Relaxed structures: InGaSe2

In InGaSe2, every Se atom was replaced by S or Te. Each began in the structure of InGaSe2, and the atoms and the lattice relaxed within its symmetry.

InGaSe2 (P3m1), relaxed in PBE+D3(BJ) (GPAW):
{"group": "P3m1", "cell": {"a": 3.892, "c": 32.754}, "sites": [["Ga", "1a", 0, 0, 0.4151], ["Ga", "1a", 0, 0, 0.8402], ["Ga", "1a", 0, 0, 0.9152], ["Ga", "1c", "2/3", "1/3", 0.0796], ["In", "1a", 0, 0, 0.3352], ["In", "1c", "2/3", "1/3", 0.1594], ["In", "1c", "2/3", "1/3", 0.5853], ["In", "1c", "2/3", "1/3", 0.6701], ["Se", "1a", 0, 0, 0.0448], ["Se", "1a", 0, 0, 0.2009], ["Se", "1a", 0, 0, 0.5438], ["Se", "1a", 0, 0, 0.7116], ["Se", "1c", "2/3", "1/3", 0.2938], ["Se", "1c", "2/3", "1/3", 0.4499], ["Se", "1c", "2/3", "1/3", 0.8057], ["Se", "1c", "2/3", "1/3", 0.9496]]}

InGaSe2 (P3m1), relaxed in LDA (SIESTA):
{"group": "P3m1", "cell": {"a": 3.865, "c": 32.247}, "sites": [["Ga", "1a", 0, 0, 0.4153], ["Ga", "1a", 0, 0, 0.8402], ["Ga", "1a", 0, 0, 0.9152], ["Ga", "1c", "2/3", "1/3", 0.0793], ["In", "1a", 0, 0, 0.3351], ["In", "1c", "2/3", "1/3", 0.1594], ["In", "1c", "2/3", "1/3", 0.5853], ["In", "1c", "2/3", "1/3", 0.6703], ["Se", "1a", 0, 0, 0.0441], ["Se", "1a", 0, 0, 0.2015], ["Se", "1a", 0, 0, 0.5431], ["Se", "1a", 0, 0, 0.7125], ["Se", "1c", "2/3", "1/3", 0.293], ["Se", "1c", "2/3", "1/3", 0.4504], ["Se", "1c", "2/3", "1/3", 0.8053], ["Se", "1c", "2/3", "1/3", 0.95]]}

InGaS2 (P3m1), relaxed in PBE+D3(BJ) (GPAW):
{"group": "P3m1", "cell": {"a": 3.731, "c": 31.676}, "sites": [["Ga", "1a", 0, 0, 0.4166], ["Ga", "1a", 0, 0, 0.8389], ["Ga", "1a", 0, 0, 0.9165], ["Ga", "1c", "2/3", "1/3", 0.0779], ["In", "1a", 0, 0, 0.3339], ["In", "1c", "2/3", "1/3", 0.1606], ["In", "1c", "2/3", "1/3", 0.584], ["In", "1c", "2/3", "1/3", 0.6717], ["S", "1a", 0, 0, 0.0449], ["S", "1a", 0, 0, 0.2005], ["S", "1a", 0, 0, 0.544], ["S", "1a", 0, 0, 0.7117], ["S", "1c", "2/3", "1/3", 0.2939], ["S", "1c", "2/3", "1/3", 0.4495], ["S", "1c", "2/3", "1/3", 0.8062], ["S", "1c", "2/3", "1/3", 0.9492]]}

InGaS2 (P3m1), relaxed in LDA (SIESTA):
{"group": "P3m1", "cell": {"a": 3.687, "c": 31.117}, "sites": [["Ga", "1a", 0, 0, 0.4169], ["Ga", "1a", 0, 0, 0.8388], ["Ga", "1a", 0, 0, 0.9166], ["Ga", "1c", "2/3", "1/3", 0.0774], ["In", "1a", 0, 0, 0.3338], ["In", "1c", "2/3", "1/3", 0.1606], ["In", "1c", "2/3", "1/3", 0.5839], ["In", "1c", "2/3", "1/3", 0.672], ["S", "1a", 0, 0, 0.0438], ["S", "1a", 0, 0, 0.2017], ["S", "1a", 0, 0, 0.5427], ["S", "1a", 0, 0, 0.7132], ["S", "1c", "2/3", "1/3", 0.2926], ["S", "1c", "2/3", "1/3", 0.4506], ["S", "1c", "2/3", "1/3", 0.8055], ["S", "1c", "2/3", "1/3", 0.95]]}

InGaTe2 (P3m1), relaxed in PBE+D3(BJ) (GPAW):
{"group": "P3m1", "cell": {"a": 4.179, "c": 34.25}, "sites": [["Ga", "1a", 0, 0, 0.4133], ["Ga", "1a", 0, 0, 0.8417], ["Ga", "1a", 0, 0, 0.9134], ["Ga", "1c", "2/3", "1/3", 0.0816], ["In", "1a", 0, 0, 0.337], ["In", "1c", "2/3", "1/3", 0.1578], ["In", "1c", "2/3", "1/3", 0.5871], ["In", "1c", "2/3", "1/3", 0.668], ["Te", "1a", 0, 0, 0.0453], ["Te", "1a", 0, 0, 0.2006], ["Te", "1a", 0, 0, 0.5442], ["Te", "1a", 0, 0, 0.7109], ["Te", "1c", "2/3", "1/3", 0.2943], ["Te", "1c", "2/3", "1/3", 0.4496], ["Te", "1c", "2/3", "1/3", 0.8058], ["Te", "1c", "2/3", "1/3", 0.9493]]}

InGaTe2 (P3m1), relaxed in LDA (SIESTA):
{"group": "P3m1", "cell": {"a": 4.156, "c": 33.865}, "sites": [["Ga", "1a", 0, 0, 0.4132], ["Ga", "1a", 0, 0, 0.8419], ["Ga", "1a", 0, 0, 0.9132], ["Ga", "1c", "2/3", "1/3", 0.0816], ["In", "1a", 0, 0, 0.3371], ["In", "1c", "2/3", "1/3", 0.1578], ["In", "1c", "2/3", "1/3", 0.5872], ["In", "1c", "2/3", "1/3", 0.668], ["Te", "1a", 0, 0, 0.0451], ["Te", "1a", 0, 0, 0.2007], ["Te", "1a", 0, 0, 0.5441], ["Te", "1a", 0, 0, 0.7111], ["Te", "1c", "2/3", "1/3", 0.2941], ["Te", "1c", "2/3", "1/3", 0.4497], ["Te", "1c", "2/3", "1/3", 0.8058], ["Te", "1c", "2/3", "1/3", 0.9494]]}

InGaS2 (P3m1), held on the lattice of InGaSe2, relaxed in PBE+D3(BJ) (GPAW):
{"group": "P3m1", "cell": {"a": 3.892, "c": 32.754}, "sites": [["Ga", "1a", 0, 0, 0.4152], ["Ga", "1a", 0, 0, 0.8389], ["Ga", "1a", 0, 0, 0.9147], ["Ga", "1c", "2/3", "1/3", 0.0805], ["In", "1a", 0, 0, 0.3345], ["In", "1c", "2/3", "1/3", 0.1612], ["In", "1c", "2/3", "1/3", 0.5846], ["In", "1c", "2/3", "1/3", 0.6703], ["S", "1a", 0, 0, 0.0507], ["S", "1a", 0, 0, 0.1972], ["S", "1a", 0, 0, 0.5484], ["S", "1a", 0, 0, 0.7065], ["S", "1c", "2/3", "1/3", 0.2985], ["S", "1c", "2/3", "1/3", 0.4451], ["S", "1c", "2/3", "1/3", 0.8095], ["S", "1c", "2/3", "1/3", 0.9441]]}

InGaS2 (P3m1), held on the lattice of InGaSe2, relaxed in LDA (SIESTA):
{"group": "P3m1", "cell": {"a": 3.865, "c": 32.248}, "sites": [["Ga", "1a", 0, 0, 0.4154], ["Ga", "1a", 0, 0, 0.8391], ["Ga", "1a", 0, 0, 0.9149], ["Ga", "1c", "2/3", "1/3", 0.0803], ["In", "1a", 0, 0, 0.3344], ["In", "1c", "2/3", "1/3", 0.1613], ["In", "1c", "2/3", "1/3", 0.5844], ["In", "1c", "2/3", "1/3", 0.6703], ["S", "1a", 0, 0, 0.05], ["S", "1a", 0, 0, 0.1981], ["S", "1a", 0, 0, 0.5474], ["S", "1a", 0, 0, 0.7073], ["S", "1c", "2/3", "1/3", 0.2975], ["S", "1c", "2/3", "1/3", 0.4457], ["S", "1c", "2/3", "1/3", 0.8092], ["S", "1c", "2/3", "1/3", 0.9447]]}
